Relaxed structures: K4OBr2

In K4OBr2, one Br atom in 10 was replaced by S or Se. All runs used one cell of 35 atoms, in which the atoms and the lattice relaxed.

K4OBr2 (I4/mmm), relaxed in r2SCAN+D3(BJ):
{"group": "I4/mmm", "cell": {"a": 5.093, "c": 16.382}, "sites": [["Br", "4e", 0, 0, 0.3557], ["K", "4c", 0, 0.5, 0], ["K", "4e", 0, 0, 0.1552], ["O", "2a", 0, 0, 0]]}

S substituting for Br in K4OBr2 (I4/mmm), 1 in 10, spin-polarized, relaxed in r2SCAN:
{"group": "I4", "cell": {"a": 11.406, "c": 16.499}, "sites": [["Br", "2a", 0, 0, 0.2469], ["Br", "8c", 0.1012, 0.3038, 0.7417], ["Br", "8c", 0.1042, 0.2957, 0.4574], ["K", "2a", 0, 0, 0.445], ["K", "2a", 0, 0, 0.7661], ["K", "4b", 0, 0.5, 0.091], ["K", "8c", 0.0922, 0.2703, 0.9421], ["K", "8c", 0.0959, 0.3044, 0.2578], ["K", "8c", 0.0963, 0.8087, 0.0984], ["K", "8c", 0.0989, 0.7986, 0.6003], ["O", "2a", 0, 0, 0.6025], ["O", "8c", 0.0995, 0.301, 0.1016], ["S", "2a", 0, 0, 0.9601]]}

S substituting for Br in K4OBr2 (I4/mmm), 1 in 10, spin-polarized, relaxed in PBEsol:
{"group": "I4", "cell": {"a": 11.353, "c": 16.334}, "sites": [["Br", "2a", 0, 0, 0.2468], ["Br", "8c", 0.0999, 0.3036, 0.7416], ["Br", "8c", 0.1066, 0.2949, 0.4575], ["K", "2a", 0, 0, 0.4444], ["K", "2a", 0, 0, 0.7663], ["K", "4b", 0, 0.5, 0.0887], ["K", "8c", 0.0921, 0.2668, 0.942], ["K", "8c", 0.0943, 0.307, 0.258], ["K", "8c", 0.0968, 0.8082, 0.0999], ["K", "8c", 0.0993, 0.7985, 0.5999], ["O", "2a", 0, 0, 0.6022], ["O", "8c", 0.0992, 0.3011, 0.1016], ["S", "2a", 0, 0, 0.961]]}

S substituting for Br in K4OBr2 (I4/mmm), 1 in 10, spin-polarized, relaxed in r2SCAN+D3(BJ):
{"group": "I4", "cell": {"a": 11.297, "c": 16.366}, "sites": [["Br", "2a", 0, 0, 0.2469], ["Br", "8c", 0.1018, 0.304, 0.742], ["Br", "8c", 0.1027, 0.2961, 0.4572], ["K", "2a", 0, 0, 0.4446], ["K", "2a", 0, 0, 0.7666], ["K", "4b", 0, 0.5, 0.0917], ["K", "8c", 0.0925, 0.2723, 0.9415], ["K", "8c", 0.0962, 0.8087, 0.0978], ["K", "8c", 0.0964, 0.3035, 0.2584], ["K", "8c", 0.0992, 0.7989, 0.6006], ["O", "2a", 0, 0, 0.6027], ["O", "8c", 0.0996, 0.301, 0.1017], ["S", "2a", 0, 0, 0.9594]]}

Se substituting for Br in K4OBr2 (I4/mmm), 1 in 10, spin-polarized, relaxed in r2SCAN:
{"group": "I4", "cell": {"a": 11.424, "c": 16.575}, "sites": [["Br", "2a", 0, 0, 0.2467], ["Br", "8c", 0.1002, 0.2963, 0.4575], ["Br", "8c", 0.1011, 0.3045, 0.7413], ["K", "2a", 0, 0, 0.4446], ["K", "2a", 0, 0, 0.7623], ["K", "4b", 0, 0.5, 0.0935], ["K", "8c", 0.0951, 0.278, 0.9425], ["K", "8c", 0.0969, 0.8065, 0.0989], ["K", "8c", 0.0975, 0.3037, 0.2578], ["K", "8c", 0.0995, 0.7994, 0.6002], ["O", "2a", 0, 0, 0.601], ["O", "8c", 0.1002, 0.3013, 0.1021], ["Se", "2a", 0, 0, 0.9575]]}

Se substituting for Br in K4OBr2 (I4/mmm), 1 in 10, spin-polarized, relaxed in PBEsol:
{"group": "I4", "cell": {"a": 11.368, "c": 16.412}, "sites": [["Br", "2a", 0, 0, 0.0465], ["Br", "8c", 0.1002, 0.3045, 0.5412], ["Br", "8c", 0.102, 0.2954, 0.2577], ["K", "2a", 0, 0, 0.244], ["K", "2a", 0, 0, 0.5627], ["K", "4b", 0, 0.5, 0.3917], ["K", "8c", 0.0952, 0.2752, 0.7423], ["K", "8c", 0.0963, 0.3055, 0.0579], ["K", "8c", 0.0972, 0.806, 0.9], ["K", "8c", 0.1, 0.7993, 0.3999], ["O", "2a", 0, 0, 0.401], ["O", "8c", 0.1001, 0.3014, 0.902], ["Se", "2a", 0, 0, 0.7585]]}

Se substituting for Br in K4OBr2 (I4/mmm), 1 in 10, spin-polarized, relaxed in r2SCAN+D3(BJ):
{"group": "I4", "cell": {"a": 11.315, "c": 16.432}, "sites": [["Br", "2a", 0, 0, 0.2468], ["Br", "8c", 0.0996, 0.2966, 0.4573], ["Br", "8c", 0.101, 0.305, 0.7416], ["K", "2a", 0, 0, 0.444], ["K", "2a", 0, 0, 0.7625], ["K", "4b", 0, 0.5, 0.0944], ["K", "8c", 0.095, 0.2798, 0.9418], ["K", "8c", 0.0969, 0.8065, 0.0984], ["K", "8c", 0.0979, 0.3029, 0.2585], ["K", "8c", 0.0998, 0.7995, 0.6004], ["O", "2a", 0, 0, 0.6009], ["O", "8c", 0.1003, 0.3012, 0.1022], ["Se", "2a", 0, 0, 0.9568]]}
